Relaxed structures: ScIn2Te4

In ScIn2Te4, a fraction x of the In atoms was replaced by Al. Every composition used one cell of 14 atoms with 4 of these sites, and the atoms and the lattice relaxed.

Sc2AlIn3Te8 (C2/m), relaxed in PBEsol (GPAW):
{"group": "C2/m", "cell": {"a": 14.843, "b": 8.452, "c": 8.49, "beta": 123.94}, "sites": [["Al", "2c", 0, 0, 0.5], ["In", "2a", 0, 0, 0], ["In", "4i", 0.1223, 0.5, 0.8765], ["Sc", "4f", 0.25, 0.25, 0.5], ["Te", "4i", 0.232, 0, 0.7175], ["Te", "4i", 0.2419, 0, 0.26], ["Te", "8j", 0.016, 0.2308, 0.281]]}

ScAlInTe4 (Imma), relaxed in PBEsol (GPAW):
{"group": "Imma", "cell": {"a": 8.306, "b": 8.394, "c": 12.195}, "sites": [["Al", "4e", 0, 0.25, 0.13], ["In", "4d", 0.25, 0.25, 0.75], ["Sc", "4b", 0, 0, 0.5], ["Te", "8h", 0, 0.0036, 0.2643], ["Te", "8i", 0.2435, 0.25, 0.5018]]}

Sc2Al3InTe8 (C2/m), relaxed in PBEsol (GPAW):
{"group": "C2/m", "cell": {"a": 14.614, "b": 8.244, "c": 8.312, "beta": 124.61}, "sites": [["Al", "2a", 0, 0, 0], ["Al", "4i", 0.1223, 0.5, 0.3717], ["In", "2c", 0, 0, 0.5], ["Sc", "4e", 0.25, 0.25, 0], ["Te", "4i", 0.2394, 0, 0.2359], ["Te", "4i", 0.2482, 0, 0.7559], ["Te", "8j", 0.011, 0.244, 0.7746]]}

ScAl2Te4 (Imma), relaxed in PBEsol (GPAW):
{"group": "Imma", "cell": {"a": 8.157, "b": 8.235, "c": 11.883}, "sites": [["Al", "4a", 0, 0, 0], ["Al", "4e", 0, 0.25, 0.6238], ["Sc", "4c", 0.25, 0.25, 0.25], ["Te", "8h", 0, 0.0041, 0.2386], ["Te", "8i", 0.2366, 0.25, 0.0084]]}
